Zr4Pt4SnGeSi2 (Pm)

This crystal was derived from Zr2Pt2GeSi (R3m; itself made from TiPtGe by substitution) by replacing 50% of the Ge by Sn in an ordered pattern.

Method
The geometry is from HSE06 (our DFT code, 420 eV cutoff) under symmetry constraints. Values from r2SCAN (our DFT code) and the machine-learned potential MACE-MPA-0 follow a separate relaxation.

Computing times, on virtual CPUs of a shared Intel Xeon server
Method | k-points | One run
HSE06 (our DFT code) | 4×2×2 | 3.8 min on 1 CPU
r2SCAN (our DFT code) | 6×4×4 | 3.3 min on 2 CPUs
GLLB-SC (GPAW) | 6×4×4 | not given
TASK (VASP) | 6×4×4 | not given
PBE0 (our DFT code) | 4×2×2 | 4 min on 1 CPU
MACE-MPA-0 | n/a | under 1 s on 1 CPU
One run is the wall time to compute the 12-atom cell from scratch, at fixed geometry with those k-points, plus any analysis of its bands, orbitals and charges, which differs between methods. Semilocal runs correct the energies, forces and stresses of HSE06 (our DFT code) and PBE0 (our DFT code) for a coarse k-mesh, and a single run's time leaves them out.

Spin-orbit coupling is left out of the properties listed below, though the crystal holds Pt. The HSE06 k-mesh is coarse, which can put its gap about 0.05 eV off.

Properties
Band gap (eV): HSE06 gives 1.54, r2SCAN gives 1.29
Formation energy (eV/atom): HSE06 gives −1.205, r2SCAN gives −1.129, MACE-MPA-0 gives −0.988
Volume per atom (Å³): HSE06 gives 19.61, r2SCAN gives 19.80, MACE-MPA-0 gives 20.00
Bulk modulus (GPa): HSE06 gives 162, r2SCAN gives 158, MACE-MPA-0 gives 164

In HSE06 the gap is nearly direct in this ordered cell. PBE0 typically makes a semiconductor's gap 0.5 eV too wide. The hybrid PBE0 in our DFT code disagrees on the band gap, giving 2.20 eV.

Stability
At 0 K, PBEsol in our DFT code finds no imaginary vibration at the zone centre. Its HSE06 energy of mixing from Zr2Pt2GeSi and Zr2Pt2SnSi in the R3m structure is +5 meV/atom.

Structure
Monoclinic, Pm (No. 6), with a = 7.562 Å, b = 4.364 Å, c = 7.566 Å, β = 109.5°
Si 1a (0.751, 0, 0.249), 1b (0.248, 1/2, 0.249)
Sn 1a (0.250, 0, 0.749)
Ge 1b (0.751, 1/2, 0.751)
Zr 1a (0.998, 0, 0.003), 1b (0.504, 1/2, 0.005), 1b (0.995, 1/2, 0.495), 1a (0.502, 0, 0.497)
Pt 1a (0.122, 0, 0.366), 1b (0.623, 1/2, 0.371), 1b (0.123, 1/2, 0.885), 1a (0.631, 0, 0.881)